Relaxed structures: NbMo5

In NbMo5, every Mo atom was replaced by Ta, W or Re. Each began in the structure of NbMo5, and the atoms and the lattice relaxed within its symmetry.

NbW5 (Cmmm), relaxed in LDA (VASP):
{"group": "Cmmm", "cell": {"a": 3.157, "b": 13.396, "c": 4.466}, "sites": [["Nb", "2c", 0, 0.5, 0.5], ["W", "2a", 0, 0, 0], ["W", "4i", 0, 0.3331, 0], ["W", "4j", 0, 0.1686, 0.5]]}

NbTa5 (Cmmm), held on the lattice of NbMo5, relaxed in LDA (VASP):
{"group": "Cmmm", "cell": {"a": 3.136, "b": 13.314, "c": 4.432}, "sites": [["Nb", "2c", 0, 0.5, 0.5], ["Ta", "2a", 0, 0, 0], ["Ta", "4i", 0, 0.3329, 0], ["Ta", "4j", 0, 0.1661, 0.5]]}
